ZrTaMo2Ge2 (P4mm)

This crystal was derived from ZrTaV2Ge2 (P4mm) by replacing V by Mo.

r2SCAN: meta-GGA DFT (our DFT code), gave the structure
HSE06: hybrid DFT (our DFT code), relaxed for itself
PET-OMat-S: machine-learned potential, relaxed for itself
r2SCAN-L: meta-GGA DFT (VASP), relaxed for itself

Computing times, on virtual CPUs of a shared AMD EPYC server
Method | k-points | One run
r2SCAN (our DFT code) | 10×10×5 | 72 s on 1 CPU
LAK (VASP) | 10×10×5 | not given
r2SCAN-L (VASP) | 10×10×5 | not given
HSE06 (our DFT code) | 8×8×4 | 55 s on 4 CPUs
PET-OMat-S | n/a | under 1 s on 1 CPU
One run is the wall time to compute the 6-atom cell from scratch, at fixed geometry with those k-points, plus any analysis of its bands, orbitals and charges, which differs between methods.

A machine-learned potential finds that this structure, once disturbed, distorts and gains at least 6 meV per atom. HSE06 tends to make a metal's bands too wide and its moments too large, so a GGA is often nearer to measurement. r2SCAN-L is an orbital-free form of r2SCAN, which takes the density's Laplacian in place of the kinetic energy density. The density of states is a broadened average over interpolated bands, and can be 20% or more from the value at the Fermi level itself.

The crystal is tetragonal (P4mm). Its primitive cell in POSCAR format:
ZrTaMo2Ge2
1.0
3.7454 0 0
0 3.7454 0
0 0 7.211
Mo Ge Zr Ta
2 2 1 1
Direct
0.5 0 0.6313
0 0.5 0.6313
0 0 0.3624
0.5 0.5 0.9055
0 0 0.9882
0.5 0.5 0.2841

At 0 K, r2SCAN finds no imaginary vibration at the zone centre, though PBEsol in our DFT code finds it unstable against strain.

Property | r2SCAN | HSE06 | PET-OMat-S | r2SCAN-L
Formation energy (eV/atom) | −0.362 | −0.400 | −0.343 | −0.301
Volume per atom (Å³) | 16.86 | 16.69 | 17.11 | 17.00
Density of states at E_F (states/eV per atom) | 0.66 | 0.52 | n/a | 0.72
Highest phonon at Γ (cm⁻¹) | 269 | 279 | 259 | n/a

It has no band gap in r2SCAN, and the states at the Fermi level are mainly Mo d and Ta d. It has none in HSE06 either.